Relaxed structures: Ti5Ru

Films of Ti5Ru with (110) faces were cut to different thicknesses. Each has the bulk's composition, and bare surfaces. The in-plane lattice was held at the bulk's, and all atoms relaxed.

Ti5Ru (P4/mmm), relaxed in PBEsol (VASP):
{"group": "P4/mmm", "cell": {"a": 3.016, "c": 10.382}, "sites": [["Ru", "1d", 0.5, 0.5, 0.5], ["Ti", "1a", 0, 0, 0], ["Ti", "2g", 0, 0, 0.354], ["Ti", "2h", 0.5, 0.5, 0.1801]]}

The (110) surface of Ti5Ru (P4/mmm), 4.3 Å film, relaxed in r2SCAN (VASP):
12
Lattice="10.5695 0 0 0 4.3094 0 0 0 15.1329" pbc="T T F"
Ti 3.815 2.155 6.549
Ti 6.755 2.155 6.549
Ru 5.285 0 6.582
Ti 1.923 0 6.691
Ti 8.647 0 6.691
Ti 0 2.155 6.668
Ti 1.923 2.155 8.442
Ti 8.647 2.155 8.442
Ti 0 0 8.465
Ti 3.815 0 8.584
Ti 6.755 0 8.584
Ru 5.285 2.155 8.551

The (110) surface of Ti5Ru (P4/mmm), 4.3 Å film, relaxed in PBEsol (VASP):
12
Lattice="10.382 0 0 0 4.2658 0 0 0 15.1329" pbc="T T F"
Ti 3.73 2.133 6.536
Ti 6.652 2.133 6.536
Ru 5.191 0 6.594
Ti 1.884 0 6.7
Ti 8.498 0 6.7
Ti 0 2.133 6.663
Ti 1.884 2.133 8.433
Ti 8.498 2.133 8.433
Ti 0 0 8.47
Ru 5.191 2.133 8.539
Ti 3.73 0 8.597
Ti 6.652 0 8.597

The (110) surface of Ti5Ru (P4/mmm), 6.4 Å film, relaxed in r2SCAN (VASP):
18
Lattice="10.5695 0 0 0 4.3094 0 0 0 17.2657" pbc="T T F"
Ti 3.838 2.155 6.502
Ti 6.732 2.155 6.502
Ru 5.285 0 6.567
Ti 1.888 0 6.664
Ti 8.681 0 6.664
Ti 0 2.155 6.722
Ti 0 0 8.633
Ti 3.755 0 8.633
Ti 6.814 0 8.633
Ti 1.951 2.155 8.633
Ru 5.285 2.155 8.633
Ti 8.618 2.155 8.633
Ti 0 2.155 10.544
Ti 1.888 0 10.602
Ti 8.681 0 10.602
Ru 5.285 0 10.699
Ti 3.838 2.155 10.764
Ti 6.732 2.155 10.764

The (110) surface of Ti5Ru (P4/mmm), 6.4 Å film, relaxed in PBEsol (VASP):
18
Lattice="10.382 0 0 0 4.2658 0 0 0 17.2657" pbc="T T F"
Ti 3.752 2.133 6.513
Ti 6.63 2.133 6.513
Ru 5.191 0 6.585
Ti 1.843 0 6.671
Ti 8.539 0 6.671
Ti 0 2.133 6.73
Ti 0 0 8.633
Ti 3.665 0 8.633
Ti 6.717 0 8.633
Ti 1.909 2.133 8.633
Ru 5.191 2.133 8.633
Ti 8.473 2.133 8.633
Ti 0 2.133 10.535
Ti 1.843 0 10.595
Ti 8.539 0 10.595
Ru 5.191 0 10.681
Ti 3.752 2.133 10.753
Ti 6.63 2.133 10.753

The (110) surface of Ti5Ru (P4/mmm), 8.5 Å film, relaxed in r2SCAN (VASP):
24
Lattice="10.5695 0 0 0 4.3094 0 0 0 19.3986" pbc="T T F"
Ti 3.861 2.155 6.506
Ti 6.708 2.155 6.506
Ti 1.928 0 6.58
Ru 5.285 0 6.573
Ti 8.641 0 6.58
Ti 0 2.155 6.564
Ti 0 0 8.43
Ti 1.926 2.155 8.449
Ti 8.644 2.155 8.449
Ti 3.699 0 8.62
Ti 6.87 0 8.62
Ru 5.285 2.155 8.621
Ru 5.285 0 10.778
Ti 3.699 2.155 10.778
Ti 6.87 2.155 10.778
Ti 1.926 0 10.949
Ti 8.644 0 10.949
Ti 0 2.155 10.969
Ti 0 0 12.835
Ti 1.928 2.155 12.819
Ru 5.285 2.155 12.826
Ti 8.641 2.155 12.819
Ti 3.861 0 12.893
Ti 6.708 0 12.893

The (110) surface of Ti5Ru (P4/mmm), 8.5 Å film, relaxed in PBEsol (VASP):
24
Lattice="10.382 0 0 0 4.2658 0 0 0 19.3986" pbc="T T F"
Ti 3.773 2.133 6.519
Ti 6.609 2.133 6.519
Ti 1.885 0 6.613
Ru 5.191 0 6.597
Ti 8.497 0 6.613
Ti 0 2.133 6.594
Ti 0 0 8.461
Ti 1.881 2.133 8.469
Ti 8.501 2.133 8.469
Ti 3.621 0 8.635
Ti 6.761 0 8.635
Ru 5.191 2.133 8.629
Ru 5.191 0 10.77
Ti 3.621 2.133 10.764
Ti 6.761 2.133 10.764
Ti 1.881 0 10.929
Ti 8.501 0 10.929
Ti 0 2.133 10.937
Ti 0 0 12.805
Ti 1.885 2.133 12.786
Ru 5.191 2.133 12.802
Ti 8.497 2.133 12.786
Ti 3.773 0 12.879
Ti 6.609 0 12.879
